Relaxed structures: Mo3Ge4Si2

In Mo3Ge4Si2, one Ge atom in 12 (next to 3 Ge, 5 Mo and 2 Si) was replaced by Ga, As or In. All runs used one cell of 27 atoms, in which the atoms and the lattice relaxed.

Mo3Ge4Si2 (C2/m), relaxed in HSE06:
{"group": "C2/m", "cell": {"a": 8.673, "b": 3.265, "c": 9.813, "beta": 112.14}, "sites": [["Ge", "4i", 0.1613, 0.5, 0.3865], ["Ge", "4i", 0.1653, 0.5, 0.7268], ["Mo", "2c", 0, 0, 0.5], ["Mo", "4i", 0.0023, 0, 0.8394], ["Si", "4i", 0.1602, 0.5, 0.0489]]}

Ga substituting for Ge (next to 3 Ge, 5 Mo and 2 Si) in Mo3Ge4Si2 (C2/m), 1 in 12, relaxed in r2SCAN:
27
Lattice="4.3621 -4.9078 0.0002 -4.3621 -4.9078 -0.0002 3.6967 0 -9.1258" pbc="T T T"
Si 4.917 -8.19 -8.662
Si 4.922 -4.908 -8.674
Si 4.917 -1.625 -8.662
Mo 3.104 -6.559 -7.673
Mo 7.428 -4.908 -7.668
Mo 3.104 -3.256 -7.673
Ge 1.239 -8.168 -6.633
Ga 1.222 -4.908 -6.649
Ge 1.239 -1.647 -6.633
Ge 3.693 -8.195 -5.609
Ge 3.637 -4.908 -5.619
Ge 3.693 -1.62 -5.609
Mo 6.202 -4.908 -4.567
Mo 1.859 -6.562 -4.537
Mo 1.859 -3.254 -4.537
Ge 0.015 -8.184 -3.534
Ge 0.024 -4.908 -3.539
Ge 0.015 -1.632 -3.534
Ge 2.459 -8.181 -2.489
Ge 2.459 -4.908 -2.487
Ge 2.459 -1.634 -2.489
Mo 0.613 -6.542 -1.463
Mo -3.748 -4.908 -1.466
Mo 0.613 -3.274 -1.463
Si -1.225 -8.178 -0.449
Si -1.227 -4.908 -0.427
Si -1.225 -1.637 -0.449

Ga substituting for Ge (next to 3 Ge, 5 Mo and 2 Si) in Mo3Ge4Si2 (C2/m), 1 in 12, relaxed in PBEsol:
27
Lattice="4.3554 -4.882 0.0068 -4.3554 -4.882 -0.0068 3.6772 0 -9.0756" pbc="T T T"
Si 4.9 -8.147 -8.608
Si 4.904 -4.882 -8.62
Si 4.9 -1.617 -8.608
Mo 3.087 -6.525 -7.629
Mo 7.405 -4.882 -7.618
Mo 3.087 -3.239 -7.629
Ge 1.226 -8.127 -6.596
Ga 1.211 -4.882 -6.61
Ge 1.226 -1.637 -6.596
Ge 3.681 -8.151 -5.575
Ge 3.628 -4.882 -5.585
Ge 3.681 -1.613 -5.575
Mo 1.849 -6.527 -4.513
Mo 6.186 -4.882 -4.535
Mo 1.849 -3.237 -4.513
Ge 0.007 -8.141 -3.518
Ge 0.016 -4.882 -3.521
Ge 0.007 -1.623 -3.518
Ge 2.452 -8.139 -2.476
Ge 2.452 -4.882 -2.474
Ge 2.452 -1.625 -2.476
Mo 0.609 -6.507 -1.457
Mo -3.745 -4.882 -1.466
Mo 0.609 -3.257 -1.457
Si -1.227 -8.135 -0.453
Si -1.227 -1.629 -0.453
Si -1.228 -4.882 -0.433

Ga substituting for Ge (next to 3 Ge, 5 Mo and 2 Si) in Mo3Ge4Si2 (C2/m), 1 in 12, relaxed in HSE06:
27
Lattice="4.35 -4.8835 0.003 -4.35 -4.8835 -0.003 3.6806 0 -9.0852" pbc="T T T"
Si 4.893 -8.149 -8.624
Si 4.901 -4.883 -8.634
Si 4.893 -1.618 -8.624
Mo 3.092 -6.527 -7.637
Mo 7.402 -4.883 -7.63
Mo 3.092 -3.24 -7.637
Ge 1.234 -8.128 -6.603
Ga 1.217 -4.883 -6.618
Ge 1.234 -1.639 -6.603
Ge 3.676 -8.153 -5.583
Ge 3.626 -4.883 -5.592
Ge 3.676 -1.613 -5.583
Mo 1.851 -6.53 -4.516
Mo 6.181 -4.883 -4.544
Mo 1.851 -3.237 -4.516
Ge 0.014 -8.143 -3.52
Ge 0.023 -4.883 -3.524
Ge 0.014 -1.624 -3.52
Ge 2.448 -8.141 -2.48
Ge 2.448 -4.883 -2.478
Ge 2.448 -1.626 -2.48
Mo 0.61 -6.509 -1.459
Mo -3.739 -4.883 -1.465
Mo 0.61 -3.258 -1.459
Si -1.219 -8.137 -0.448
Si -1.221 -4.883 -0.427
Si -1.219 -1.63 -0.448

As substituting for Ge (next to 3 Ge, 5 Mo and 2 Si) in Mo3Ge4Si2 (C2/m), 1 in 12, relaxed in r2SCAN:
27
Lattice="4.3544 -4.924 -0.0063 -4.3544 -4.924 0.0063 3.7037 0 -9.1408" pbc="T T T"
Si 4.923 -8.193 -8.716
Si 4.923 -4.924 -8.696
Si 4.923 -1.655 -8.716
Mo 3.071 -6.552 -7.672
Mo 7.458 -4.924 -7.679
Mo 3.071 -3.296 -7.672
Ge 5.602 -6.557 -6.657
Ge 5.602 -3.291 -6.657
As 1.264 -4.924 -6.632
Ge 3.662 -8.189 -5.596
Ge 3.72 -4.924 -5.587
Ge 3.662 -1.659 -5.596
Mo 1.843 -6.551 -4.589
Mo -2.496 -4.924 -4.561
Mo 1.843 -3.297 -4.589
Ge 0.027 -8.203 -3.525
Ge 0.018 -4.924 -3.524
Ge 0.027 -1.645 -3.525
Ge 2.455 -8.205 -2.495
Ge 2.454 -4.924 -2.497
Ge 2.455 -1.643 -2.495
Mo 0.615 -6.564 -1.463
Mo -3.737 -4.924 -1.453
Mo 0.615 -3.284 -1.463
Si -1.216 -4.924 -0.464
Si -1.217 -8.209 -0.443
Si -1.217 -1.639 -0.443

As substituting for Ge (next to 3 Ge, 5 Mo and 2 Si) in Mo3Ge4Si2 (C2/m), 1 in 12, relaxed in PBEsol:
27
Lattice="4.3504 -4.8956 0.0028 -4.3504 -4.8956 -0.0028 3.6812 0 -9.0853" pbc="T T T"
Si 4.904 -8.146 -8.654
Si 4.904 -1.645 -8.654
Si 4.905 -4.896 -8.636
Mo 3.053 -6.515 -7.624
Mo 7.436 -4.896 -7.622
Mo 3.053 -3.276 -7.624
Ge 5.581 -6.52 -6.607
As 1.246 -4.896 -6.594
Ge 5.581 -3.271 -6.607
Ge 3.653 -8.143 -5.559
Ge 3.703 -4.896 -5.551
Ge 3.653 -1.648 -5.559
Mo 1.832 -6.514 -4.56
Mo 1.832 -3.277 -4.56
Mo -2.504 -4.896 -4.544
Ge 0.016 -8.156 -3.508
Ge 0.008 -4.896 -3.508
Ge 0.016 -1.635 -3.508
Ge 2.45 -8.157 -2.48
Ge 2.449 -4.896 -2.481
Ge 2.45 -1.634 -2.48
Mo 0.612 -6.526 -1.455
Mo -3.737 -4.896 -1.455
Mo 0.612 -3.265 -1.455
Si -1.22 -4.896 -0.467
Si -1.22 -8.162 -0.448
Si -1.22 -1.63 -0.448

As substituting for Ge (next to 3 Ge, 5 Mo and 2 Si) in Mo3Ge4Si2 (C2/m), 1 in 12, relaxed in HSE06:
27
Lattice="4.3374 -4.9026 -0.0052 -4.3374 -4.9026 0.0052 3.687 0 -9.0951" pbc="T T T"
Si 4.9 -8.159 -8.671
Si 4.898 -4.903 -8.652
Si 4.9 -1.647 -8.671
Mo 3.056 -6.522 -7.631
Mo 3.056 -3.283 -7.631
Mo 3.093 0 -7.631
As 1.26 -4.903 -6.597
Ge 5.581 -3.276 -6.62
Ge 1.244 -1.626 -6.615
Ge 3.647 -8.154 -5.569
Ge 3.702 -4.903 -5.56
Ge 3.647 -1.651 -5.569
Mo 1.835 -6.522 -4.568
Mo 1.835 -3.283 -4.568
Mo -2.486 -4.903 -4.539
Ge 0.027 -8.168 -3.507
Ge 0.018 -4.903 -3.506
Ge 0.027 -1.637 -3.507
Ge 2.442 -8.169 -2.486
Ge 2.441 -4.903 -2.487
Ge 2.442 -1.636 -2.486
Mo 0.611 -6.535 -1.457
Mo 0.611 -3.27 -1.457
Mo -3.724 -4.903 -1.449
Si -1.209 -4.903 -0.462
Si -1.209 -8.174 -0.441
Si -1.209 -1.631 -0.441

In substituting for Ge (next to 3 Ge, 5 Mo and 2 Si) in Mo3Ge4Si2 (C2/m), 1 in 12, relaxed in r2SCAN:
27
Lattice="4.3933 -4.9283 0.0031 -4.3933 -4.9283 -0.0031 3.7169 0 -9.1791" pbc="T T T"
Si 4.935 -8.194 -8.763
Si 4.935 -1.663 -8.763
Si 4.957 -4.928 -8.731
Mo 3.161 -6.61 -7.737
Mo 7.431 -4.928 -7.732
Mo 3.161 -3.247 -7.737
Ge 1.245 -8.198 -6.683
In 1.201 -4.928 -6.685
Ge 1.245 -1.659 -6.683
Ge 3.671 -8.196 -5.615
Ge 3.699 -4.928 -5.63
Ge 3.671 -1.661 -5.615
Mo 6.233 -4.928 -4.589
Mo 1.882 -6.608 -4.517
Mo 1.882 -3.249 -4.517
Ge 0.023 -4.928 -3.56
Ge 0.017 -8.217 -3.541
Ge 0.017 -1.639 -3.541
Ge -1.916 -6.563 -2.499
Ge 2.476 -4.928 -2.497
Ge -1.916 -3.293 -2.499
Mo 0.616 -6.563 -1.479
Mo -3.773 -4.928 -1.482
Mo 0.616 -3.294 -1.479
Si -1.233 -8.217 -0.459
Si -1.233 -1.64 -0.459
Si -1.222 -4.928 -0.427

In substituting for Ge (next to 3 Ge, 5 Mo and 2 Si) in Mo3Ge4Si2 (C2/m), 1 in 12, relaxed in PBEsol:
27
Lattice="4.3855 -4.9012 0.0095 -4.3855 -4.9012 -0.0095 3.6969 0 -9.1271" pbc="T T T"
Si 4.92 -8.15 -8.707
Si 4.938 -4.901 -8.674
Si 4.92 -1.653 -8.707
Mo 3.143 -6.573 -7.691
Mo 7.409 -4.901 -7.679
Mo 3.143 -3.229 -7.691
Ge 1.232 -8.154 -6.644
In 1.192 -4.901 -6.646
Ge 1.232 -1.648 -6.644
Ge 3.66 -8.15 -5.581
Ge 3.685 -4.901 -5.597
Ge 3.66 -1.652 -5.581
Mo 6.216 -4.901 -4.557
Mo 1.87 -6.571 -4.493
Mo 1.87 -3.232 -4.493
Ge 0.008 -8.172 -3.524
Ge 0.014 -4.901 -3.542
Ge 0.008 -1.631 -3.524
Ge -1.915 -6.526 -2.492
Ge 2.468 -4.901 -2.484
Ge -1.915 -3.276 -2.492
Mo 0.613 -6.527 -1.473
Mo -3.769 -4.901 -1.481
Mo 0.613 -3.276 -1.473
Si -1.234 -8.172 -0.462
Si -1.234 -1.631 -0.462
Si -1.224 -4.901 -0.433

In substituting for Ge (next to 3 Ge, 5 Mo and 2 Si) in Mo3Ge4Si2 (C2/m), 1 in 12, relaxed in HSE06:
27
Lattice="4.38 -4.9041 0.006 -4.38 -4.9041 -0.006 3.6996 0 -9.1343" pbc="T T T"
Si 4.911 -8.153 -8.718
Si 4.935 -4.904 -8.686
Si 4.911 -1.655 -8.718
Mo 3.147 -6.577 -7.696
Mo 7.404 -4.904 -7.689
Mo 3.147 -3.231 -7.696
In 1.195 -4.904 -6.653
Ge 1.239 -8.158 -6.649
Ge 1.239 -1.65 -6.649
Ge 3.656 -8.155 -5.587
Ge 3.684 -4.904 -5.601
Ge 3.656 -1.653 -5.587
Mo 6.211 -4.904 -4.564
Mo 1.874 -6.575 -4.497
Mo 1.874 -3.234 -4.497
Ge 0.015 -8.177 -3.525
Ge 0.021 -4.904 -3.543
Ge 0.015 -1.632 -3.525
Ge -1.913 -6.532 -2.492
Ge 2.465 -4.904 -2.487
Ge -1.913 -3.277 -2.492
Mo 0.613 -6.531 -1.474
Mo -3.764 -4.904 -1.48
Mo 0.613 -3.277 -1.474
Si -1.227 -8.176 -0.457
Si -1.227 -1.632 -0.457
Si -1.217 -4.904 -0.427
